Relaxed structures: Sc5Ag4Zn

In Sc5Ag4Zn, every Zn atom was replaced by Li, Al or Cd. Each began in the structure of Sc5Ag4Zn, and the atoms and the lattice relaxed within its symmetry.

Sc5Ag4Zn (P4/mmm), relaxed in optB86b-vdW (VASP):
{"group": "P4/mmm", "cell": {"a": 3.37, "c": 17.061}, "sites": [["Ag", "2h", 0.5, 0.5, 0.1011], ["Ag", "2h", 0.5, 0.5, 0.3047], ["Sc", "1a", 0, 0, 0], ["Sc", "2g", 0, 0, 0.2023], ["Sc", "2g", 0, 0, 0.4055], ["Zn", "1d", 0.5, 0.5, 0.5]]}

Sc5Ag4Zn (P4/mmm), relaxed in r2SCAN+D3(BJ) (our DFT code):
{"group": "P4/mmm", "cell": {"a": 3.355, "c": 17.068}, "sites": [["Ag", "2h", 0.5, 0.5, 0.1011], ["Ag", "2h", 0.5, 0.5, 0.305], ["Sc", "1a", 0, 0, 0], ["Sc", "2g", 0, 0, 0.2025], ["Sc", "2g", 0, 0, 0.4056], ["Zn", "1d", 0.5, 0.5, 0.5]]}

Sc5Ag4Zn (P4/mmm), relaxed in r2SCAN-L (VASP):
{"group": "P4/mmm", "cell": {"a": 3.384, "c": 17.241}, "sites": [["Ag", "2h", 0.5, 0.5, 0.1013], ["Ag", "2h", 0.5, 0.5, 0.3052], ["Sc", "1a", 0, 0, 0], ["Sc", "2g", 0, 0, 0.2027], ["Sc", "2g", 0, 0, 0.4063], ["Zn", "1d", 0.5, 0.5, 0.5]]}

Sc5Ag4Zn (P4/mmm), relaxed in HSEsol (our DFT code):
{"group": "P4/mmm", "cell": {"a": 3.356, "c": 17.12}, "sites": [["Ag", "2h", 0.5, 0.5, 0.101], ["Ag", "2h", 0.5, 0.5, 0.3048], ["Sc", "1a", 0, 0, 0], ["Sc", "2g", 0, 0, 0.2021], ["Sc", "2g", 0, 0, 0.4052], ["Zn", "1d", 0.5, 0.5, 0.5]]}

Sc5Ag4Li (P4/mmm), relaxed in PBEsol (our DFT code):
{"group": "P4/mmm", "cell": {"a": 3.408, "c": 16.822}, "sites": [["Ag", "2h", 0.5, 0.5, 0.0997], ["Ag", "2h", 0.5, 0.5, 0.2998], ["Li", "1d", 0.5, 0.5, 0.5], ["Sc", "1a", 0, 0, 0], ["Sc", "2g", 0, 0, 0.1985], ["Sc", "2g", 0, 0, 0.3963]]}

Sc5Ag4Li (P4/mmm), relaxed in r2SCAN+D3(BJ) (our DFT code):
{"group": "P4/mmm", "cell": {"a": 3.415, "c": 16.856}, "sites": [["Ag", "2h", 0.5, 0.5, 0.1001], ["Ag", "2h", 0.5, 0.5, 0.3002], ["Li", "1d", 0.5, 0.5, 0.5], ["Sc", "1a", 0, 0, 0], ["Sc", "2g", 0, 0, 0.1988], ["Sc", "2g", 0, 0, 0.3976]]}

Sc5Ag4Li (P4/mmm), relaxed in HSE06 (our DFT code):
{"group": "P4/mmm", "cell": {"a": 3.443, "c": 17.186}, "sites": [["Ag", "2h", 0.5, 0.5, 0.1], ["Ag", "2h", 0.5, 0.5, 0.3002], ["Li", "1d", 0.5, 0.5, 0.5], ["Sc", "1a", 0, 0, 0], ["Sc", "2g", 0, 0, 0.1987], ["Sc", "2g", 0, 0, 0.3969]]}

Sc5Ag4Li (P4/mmm), relaxed in HSEsol (our DFT code):
{"group": "P4/mmm", "cell": {"a": 3.406, "c": 17.021}, "sites": [["Ag", "2h", 0.5, 0.5, 0.0998], ["Ag", "2h", 0.5, 0.5, 0.2994], ["Li", "1d", 0.5, 0.5, 0.5], ["Sc", "1a", 0, 0, 0], ["Sc", "2g", 0, 0, 0.1982], ["Sc", "2g", 0, 0, 0.3958]]}

Sc5Ag4Al (P4/mmm), relaxed in r2SCAN (our DFT code):
{"group": "P4/mmm", "cell": {"a": 3.389, "c": 17.257}, "sites": [["Ag", "2h", 0.5, 0.5, 0.0987], ["Ag", "2h", 0.5, 0.5, 0.3037], ["Al", "1d", 0.5, 0.5, 0.5], ["Sc", "1a", 0, 0, 0], ["Sc", "2g", 0, 0, 0.2003], ["Sc", "2g", 0, 0, 0.4005]]}

Sc5Ag4Al (P4/mmm), relaxed in PBEsol (our DFT code):
{"group": "P4/mmm", "cell": {"a": 3.357, "c": 17.108}, "sites": [["Ag", "2h", 0.5, 0.5, 0.0988], ["Ag", "2h", 0.5, 0.5, 0.3033], ["Al", "1d", 0.5, 0.5, 0.5], ["Sc", "1a", 0, 0, 0], ["Sc", "2g", 0, 0, 0.2002], ["Sc", "2g", 0, 0, 0.4002]]}

Sc5Ag4Al (P4/mmm), relaxed in r2SCAN+D3(BJ) (our DFT code):
{"group": "P4/mmm", "cell": {"a": 3.364, "c": 17.155}, "sites": [["Ag", "2h", 0.5, 0.5, 0.0987], ["Ag", "2h", 0.5, 0.5, 0.3036], ["Al", "1d", 0.5, 0.5, 0.5], ["Sc", "1a", 0, 0, 0], ["Sc", "2g", 0, 0, 0.2003], ["Sc", "2g", 0, 0, 0.4006]]}

Sc5Ag4Al (P4/mmm), relaxed in HSE06 (our DFT code):
{"group": "P4/mmm", "cell": {"a": 3.405, "c": 17.303}, "sites": [["Ag", "2h", 0.5, 0.5, 0.0985], ["Ag", "2h", 0.5, 0.5, 0.3047], ["Al", "1d", 0.5, 0.5, 0.5], ["Sc", "1a", 0, 0, 0], ["Sc", "2g", 0, 0, 0.2007], ["Sc", "2g", 0, 0, 0.4013]]}

Sc5Ag4Al (P4/mmm), relaxed in HSEsol (our DFT code):
{"group": "P4/mmm", "cell": {"a": 3.367, "c": 17.146}, "sites": [["Ag", "2h", 0.5, 0.5, 0.0982], ["Ag", "2h", 0.5, 0.5, 0.3045], ["Al", "1d", 0.5, 0.5, 0.5], ["Sc", "1a", 0, 0, 0], ["Sc", "2g", 0, 0, 0.2004], ["Sc", "2g", 0, 0, 0.4007]]}

Sc5Ag4Cd (P4/mmm), relaxed in r2SCAN (our DFT code):
{"group": "P4/mmm", "cell": {"a": 3.416, "c": 17.417}, "sites": [["Ag", "2h", 0.5, 0.5, 0.0978], ["Ag", "2h", 0.5, 0.5, 0.2963], ["Cd", "1d", 0.5, 0.5, 0.5], ["Sc", "1a", 0, 0, 0], ["Sc", "2g", 0, 0, 0.1962], ["Sc", "2g", 0, 0, 0.3923]]}

Sc5Ag4Cd (P4/mmm), relaxed in PBEsol (our DFT code):
{"group": "P4/mmm", "cell": {"a": 3.384, "c": 17.234}, "sites": [["Ag", "2h", 0.5, 0.5, 0.0979], ["Ag", "2h", 0.5, 0.5, 0.2964], ["Cd", "1d", 0.5, 0.5, 0.5], ["Sc", "1a", 0, 0, 0], ["Sc", "2g", 0, 0, 0.1963], ["Sc", "2g", 0, 0, 0.3925]]}

Sc5Ag4Cd (P4/mmm), relaxed in optB86b-vdW (VASP):
{"group": "P4/mmm", "cell": {"a": 3.4, "c": 17.332}, "sites": [["Ag", "2h", 0.5, 0.5, 0.0979], ["Ag", "2h", 0.5, 0.5, 0.2963], ["Cd", "1d", 0.5, 0.5, 0.5], ["Sc", "1a", 0, 0, 0], ["Sc", "2g", 0, 0, 0.1963], ["Sc", "2g", 0, 0, 0.3925]]}

Sc5Ag4Cd (P4/mmm), relaxed in r2SCAN+D3(BJ) (our DFT code):
{"group": "P4/mmm", "cell": {"a": 3.39, "c": 17.303}, "sites": [["Ag", "2h", 0.5, 0.5, 0.0978], ["Ag", "2h", 0.5, 0.5, 0.2964], ["Cd", "1d", 0.5, 0.5, 0.5], ["Sc", "1a", 0, 0, 0], ["Sc", "2g", 0, 0, 0.1964], ["Sc", "2g", 0, 0, 0.3926]]}

Sc5Ag4Cd (P4/mmm), relaxed in r2SCAN-L (VASP):
{"group": "P4/mmm", "cell": {"a": 3.425, "c": 17.45}, "sites": [["Ag", "2h", 0.5, 0.5, 0.098], ["Ag", "2h", 0.5, 0.5, 0.2963], ["Cd", "1d", 0.5, 0.5, 0.5], ["Sc", "1a", 0, 0, 0], ["Sc", "2g", 0, 0, 0.1964], ["Sc", "2g", 0, 0, 0.3926]]}

Sc5Ag4Cd (P4/mmm), relaxed in HSE06 (our DFT code):
{"group": "P4/mmm", "cell": {"a": 3.431, "c": 17.514}, "sites": [["Ag", "2h", 0.5, 0.5, 0.0976], ["Ag", "2h", 0.5, 0.5, 0.2965], ["Cd", "1d", 0.5, 0.5, 0.5], ["Sc", "1a", 0, 0, 0], ["Sc", "2g", 0, 0, 0.1962], ["Sc", "2g", 0, 0, 0.3923]]}

Sc5Ag4Cd (P4/mmm), relaxed in HSEsol (our DFT code):
{"group": "P4/mmm", "cell": {"a": 3.389, "c": 17.342}, "sites": [["Ag", "2h", 0.5, 0.5, 0.0976], ["Ag", "2h", 0.5, 0.5, 0.2966], ["Cd", "1d", 0.5, 0.5, 0.5], ["Sc", "1a", 0, 0, 0], ["Sc", "2g", 0, 0, 0.1963], ["Sc", "2g", 0, 0, 0.3925]]}
